Relaxed structures: Ga2AlN3

In Ga2AlN3, one N atom in 24 (site 1 of 3) was replaced by C or As. All runs used one cell of 48 atoms, in which the atoms and the lattice relaxed.

Ga2AlN3 (P-4m2), relaxed in r2SCAN:
{"group": "P-4m2", "cell": {"a": 3.153, "c": 13.338}, "sites": [["Al", "2f", 0.5, 0.5, 0.3351], ["Ga", "1b", 0.5, 0.5, 0], ["Ga", "1d", 0, 0, 0.5], ["Ga", "2e", 0, 0, 0.1702], ["N", "2g", 0, 0.5, 0.2562], ["N", "2g", 0, 0.5, 0.5861], ["N", "2g", 0, 0.5, 0.915]]}

Ga2AlN3 (P-4m2), relaxed in PBEsol:
{"group": "P-4m2", "cell": {"a": 3.156, "c": 13.338}, "sites": [["Al", "2f", 0.5, 0.5, 0.335], ["Ga", "1b", 0.5, 0.5, 0], ["Ga", "1d", 0, 0, 0.5], ["Ga", "2e", 0, 0, 0.1701], ["N", "2g", 0, 0.5, 0.2559], ["N", "2g", 0, 0.5, 0.586], ["N", "2g", 0, 0.5, 0.915]]}

Ga2AlN3 (P-4m2), relaxed in HISS:
{"group": "P-4m2", "cell": {"a": 3.132, "c": 13.259}, "sites": [["Al", "2f", 0.5, 0.5, 0.335], ["Ga", "1b", 0.5, 0.5, 0], ["Ga", "1d", 0, 0, 0.5], ["Ga", "2e", 0, 0, 0.1701], ["N", "2g", 0, 0.5, 0.2557], ["N", "2g", 0, 0.5, 0.5858], ["N", "2g", 0, 0.5, 0.915]]}

C substituting for N (site 1 of 3) in Ga2AlN3 (P-4m2), 1 in 24, spin-polarized, relaxed in r2SCAN:
48
Lattice="0 6.3056 0 -6.2888 0 0 3.1444 3.1528 13.4398" pbc="T T T"
Ga -4.716 1.576 0
Ga -1.573 1.576 0
Ga -4.71 4.729 0.049
Ga -1.579 4.729 0.049
N -4.727 3.14 1.167
N -1.561 3.14 1.167
N -4.727 6.318 1.167
N -1.561 6.318 1.167
Ga -3.144 3.147 2.302
Ga 0 3.144 2.317
Ga -3.144 6.311 2.302
Ga 0 6.314 2.317
N -3.144 4.729 3.446
N -3.144 1.576 3.455
N 0 1.576 3.468
N 0 4.729 3.452
Al -4.715 1.576 4.514
Al -1.573 1.576 4.514
Al -4.716 4.729 4.509
Al -1.573 4.729 4.509
N -4.717 3.153 5.562
N -1.572 3.153 5.562
N -4.717 6.305 5.562
N -1.572 6.305 5.562
Ga -3.144 3.152 6.714
Ga 0 3.152 6.718
Ga -3.144 6.307 6.714
Ga 0 6.306 6.718
N -3.144 4.729 7.851
N 0 4.729 7.865
N -3.144 7.882 7.863
N 0 7.882 7.872
Al -1.58 4.729 8.912
Al 1.58 4.729 8.912
Al -1.576 7.882 8.927
Al 1.576 7.882 8.927
N -1.586 3.163 9.969
N 1.586 3.163 9.969
N -1.586 6.295 9.969
N 1.586 6.295 9.969
Ga -3.144 3.158 11.144
Ga 0 3.153 11.116
Ga -3.144 6.3 11.144
Ga 0 6.305 11.116
N -3.144 4.729 12.296
N 0 4.729 12.292
N -3.144 7.882 12.298
C 0 7.882 12.284

C substituting for N (site 1 of 3) in Ga2AlN3 (P-4m2), 1 in 24, spin-polarized, relaxed in PBEsol:
48
Lattice="0 6.3109 0 -6.2926 0 0 3.1463 3.1554 13.4406" pbc="T T T"
Ga -4.718 1.578 -0.001
Ga -1.574 1.578 -0.001
Ga -4.711 4.733 0.047
Ga -1.582 4.733 0.047
N -4.73 3.143 1.165
N -1.562 3.143 1.165
N -4.73 6.324 1.165
N -1.562 6.324 1.165
Ga 0 3.147 2.315
Ga -3.146 3.15 2.299
Ga -3.146 6.316 2.299
Ga 0 6.32 2.315
N -3.146 4.733 3.441
N 0 4.733 3.447
N -3.146 1.578 3.45
N 0 1.578 3.464
Al -4.718 1.578 4.514
Al -1.574 1.578 4.514
Al -4.719 4.733 4.509
Al -1.574 4.733 4.509
N -4.72 3.156 5.564
N -1.573 3.156 5.564
N -4.72 6.31 5.564
N -1.573 6.31 5.564
Ga -3.146 3.154 6.715
Ga 0 3.155 6.718
Ga -3.146 6.312 6.715
Ga 0 6.312 6.718
N -3.146 4.733 7.849
N 0 4.733 7.864
N -3.146 7.889 7.862
N 0 7.889 7.87
Al -1.581 4.733 8.914
Al 1.581 4.733 8.914
Al -1.577 7.889 8.929
Al 1.577 7.889 8.929
N -1.587 3.166 9.975
N 1.587 3.166 9.975
N -1.587 6.301 9.975
N 1.587 6.301 9.975
Ga -3.146 3.16 11.148
Ga 0 3.154 11.12
Ga -3.146 6.306 11.148
Ga 0 6.312 11.12
N -3.146 4.733 12.298
N 0 4.733 12.293
N -3.146 7.889 12.3
C 0 7.889 12.285

As substituting for N (site 1 of 3) in Ga2AlN3 (P-4m2), 1 in 24, relaxed in r2SCAN:
48
Lattice="0 6.3851 0 -6.3851 0 0 3.1926 3.1926 13.4368" pbc="T T T"
Ga -4.791 1.596 0.005
Ga -1.594 1.596 0.005
Ga -4.973 4.789 0.206
Ga -1.412 4.789 0.206
N -4.828 3.144 1.236
N -1.557 3.144 1.236
N -4.828 6.434 1.236
N -1.557 6.434 1.236
Ga -3.193 3.184 2.323
Ga -3.193 6.394 2.323
Ga 0 3.147 2.396
Ga 0 6.431 2.396
N -3.193 1.596 3.479
N 0 1.596 3.547
N -3.193 4.789 3.459
N 0 4.789 3.48
Al -4.779 1.596 4.536
Al -1.606 1.596 4.536
Al -4.786 4.789 4.517
Al -1.599 4.789 4.517
N -4.789 3.194 5.561
N -1.596 3.194 5.561
N -4.789 6.384 5.561
N -1.596 6.384 5.561
Ga -3.193 3.183 6.687
Ga 0 3.189 6.704
Ga -3.193 6.395 6.687
Ga 0 6.388 6.704
N -3.193 4.789 7.777
N 0 4.789 7.843
N -3.193 7.981 7.838
N 0 7.981 7.86
Al -1.64 4.789 8.833
Al 1.64 4.789 8.833
Al -1.606 7.981 8.897
Al 1.606 7.981 8.897
N -1.646 3.228 9.899
N 1.646 3.228 9.899
N -1.646 6.349 9.899
N 1.646 6.349 9.899
Ga 0 3.376 10.94
Ga 0 6.201 10.94
Ga -3.193 3.194 11.142
Ga -3.193 6.383 11.142
N -3.193 4.789 12.293
N 0 4.789 12.28
N -3.193 7.981 12.306
As 0 7.981 12.294

As substituting for N (site 1 of 3) in Ga2AlN3 (P-4m2), 1 in 24, relaxed in PBEsol:
48
Lattice="0 6.3909 0 -6.3905 0 0 3.1953 3.1955 13.4312" pbc="T T T"
Ga -4.795 1.598 0.003
Ga -1.596 1.598 0.003
Ga -4.979 4.793 0.209
Ga -1.411 4.793 0.209
N -4.832 3.145 1.234
N -1.558 3.145 1.234
N -4.832 6.441 1.234
N -1.558 6.441 1.234
Ga -3.195 3.187 2.319
Ga -3.195 6.399 2.319
Ga 0 3.149 2.394
Ga 0 6.438 2.394
N -3.195 1.598 3.473
N 0 1.598 3.545
N -3.195 4.793 3.453
N 0 4.793 3.474
Al -4.782 1.598 4.533
Al -1.608 1.598 4.533
Al -4.79 4.793 4.514
Al -1.6 4.793 4.514
N -4.794 3.197 5.561
N -1.597 3.197 5.561
N -4.794 6.39 5.561
N -1.597 6.39 5.561
Ga -3.195 3.185 6.684
Ga 0 3.192 6.702
Ga -3.195 6.402 6.684
Ga 0 6.394 6.702
N -3.195 4.793 7.769
N 0 4.793 7.839
N -3.195 7.989 7.834
N 0 7.989 7.856
Al -1.642 4.793 8.829
Al 1.642 4.793 8.829
Al -1.607 7.989 8.896
Al 1.607 7.989 8.896
N -1.65 3.232 9.899
N 1.65 3.232 9.899
N -1.65 6.355 9.899
N 1.65 6.355 9.899
Ga 0 3.383 10.933
Ga 0 6.203 10.933
Ga -3.195 3.197 11.141
Ga -3.195 6.389 11.141
N -3.195 4.793 12.289
N 0 4.793 12.277
N -3.195 7.989 12.3
As 0 7.989 12.287

As substituting for N (site 1 of 3) in Ga2AlN3 (P-4m2), 1 in 24, relaxed in HISS:
48
Lattice="0 6.3434 0 -6.3432 0 0 3.1716 3.1717 13.3559" pbc="T T T"
Ga -4.759 1.586 0.005
Ga -1.584 1.586 0.005
Ga -4.941 4.758 0.206
Ga -1.402 4.758 0.206
N -4.796 3.125 1.227
N -1.547 3.125 1.227
N -4.796 6.39 1.227
N -1.547 6.39 1.227
Ga -3.172 3.163 2.307
Ga -3.172 6.352 2.307
Ga 0 3.127 2.379
Ga 0 6.389 2.379
N -3.172 4.758 3.431
N -3.172 1.586 3.452
N 0 1.586 3.517
N 0 4.758 3.453
Al -4.748 1.586 4.507
Al -1.595 1.586 4.507
Al -4.755 4.758 4.489
Al -1.588 4.758 4.489
N -4.758 3.173 5.532
N -1.585 3.173 5.532
N -4.758 6.343 5.532
N -1.585 6.343 5.532
Ga -3.172 3.162 6.646
Ga -3.172 6.353 6.646
Ga 0 3.169 6.664
Ga 0 6.347 6.664
N -3.172 4.758 7.725
N 0 4.758 7.791
N -3.172 7.929 7.785
N 0 7.929 7.809
Al -1.63 4.758 8.78
Al 1.63 4.758 8.78
Al -1.596 7.929 8.845
Al 1.596 7.929 8.845
N -1.635 3.209 9.847
N 1.635 3.209 9.847
N -1.635 6.306 9.847
N 1.635 6.306 9.847
Ga 0 3.356 10.875
Ga 0 6.159 10.875
Ga -3.172 3.174 11.078
Ga -3.172 6.341 11.078
N -3.172 4.758 12.221
N 0 4.758 12.206
N -3.172 7.929 12.235
As 0 7.929 12.219
